Relaxed structures: NiMn2Te4

In NiMn2Te4, one Ni atom in 4 was replaced by Al or Fe. All runs used one cell of 28 atoms, in which the atoms and the lattice relaxed.

NiMn2Te4 (I41/amd), spin-polarized, relaxed in PBEsol:
{"group": "I4_1/amd", "origin": 2, "cell": {"a": 7.594, "c": 10.722}, "sites": [["Mn", "8c", 0, 0, 0], ["Ni", "4b", 0, 0.25, 0.375], ["Te", "16h", 0, 0.0103, 0.7548]]}

NiMn2Te4 (I41/amd), spin-polarized, relaxed in r2SCAN (doubtful):
{"group": "I4_1/amd", "origin": 2, "cell": {"a": 7.929, "c": 11.162}, "sites": [["Mn", "8c", 0, 0, 0], ["Ni", "4b", 0, 0.25, 0.375], ["Te", "16h", 0, 0.0066, 0.7527]]}

Al substituting for Ni in NiMn2Te4 (I41/amd), 1 in 4, spin-polarized, relaxed in PBEsol:
{"group": "P-4m2", "cell": {"a": 7.723, "c": 10.916}, "sites": [["Al", "1b", 0.5, 0.5, 0], ["Mn", "4j", 0, 0.2396, 0.1257], ["Mn", "4k", 0.2504, 0.5, 0.3806], ["Ni", "1d", 0, 0, 0.5], ["Ni", "2g", 0, 0.5, 0.7502], ["Te", "4j", 0, 0.2427, 0.8798], ["Te", "4j", 0, 0.2582, 0.373], ["Te", "4k", 0.2264, 0.5, 0.1379], ["Te", "4k", 0.2591, 0.5, 0.6215]]}

Al substituting for Ni in NiMn2Te4 (I41/amd), 1 in 4, spin-polarized, relaxed in r2SCAN (doubtful):
{"group": "P-4m2", "cell": {"a": 8.02, "c": 11.299}, "sites": [["Al", "1b", 0.5, 0.5, 0], ["Mn", "4j", 0, 0.2406, 0.1256], ["Mn", "4k", 0.2497, 0.5, 0.3801], ["Ni", "1d", 0, 0, 0.5], ["Ni", "2g", 0, 0.5, 0.7486], ["Te", "4j", 0, 0.2458, 0.8772], ["Te", "4j", 0, 0.2558, 0.3744], ["Te", "4k", 0.2338, 0.5, 0.134], ["Te", "4k", 0.2573, 0.5, 0.623]]}

Fe substituting for Ni in NiMn2Te4 (I41/amd), 1 in 4, spin-polarized, relaxed in PBEsol (doubtful):
{"group": "P-4m2", "cell": {"a": 7.631, "c": 10.784}, "sites": [["Fe", "1b", 0.5, 0.5, 0], ["Mn", "4j", 0, 0.2489, 0.1263], ["Mn", "4k", 0.2493, 0.5, 0.3766], ["Ni", "1d", 0, 0, 0.5], ["Ni", "2g", 0, 0.5, 0.7497], ["Te", "4j", 0, 0.2413, 0.8807], ["Te", "4j", 0, 0.2595, 0.3712], ["Te", "4k", 0.2407, 0.5, 0.1307], ["Te", "4k", 0.2607, 0.5, 0.6211]]}

Fe substituting for Ni in NiMn2Te4 (I41/amd), 1 in 4, spin-polarized, relaxed in r2SCAN (doubtful):
{"group": "P-4m2", "cell": {"a": 7.979, "c": 11.305}, "sites": [["Fe", "1b", 0.5, 0.5, 0], ["Mn", "4j", 0, 0.2433, 0.127], ["Mn", "4k", 0.2486, 0.5, 0.3793], ["Ni", "1d", 0, 0, 0.5], ["Ni", "2g", 0, 0.5, 0.7494], ["Te", "4j", 0, 0.2452, 0.8785], ["Te", "4j", 0, 0.2551, 0.3746], ["Te", "4k", 0.2361, 0.5, 0.1345], ["Te", "4k", 0.257, 0.5, 0.6224]]}
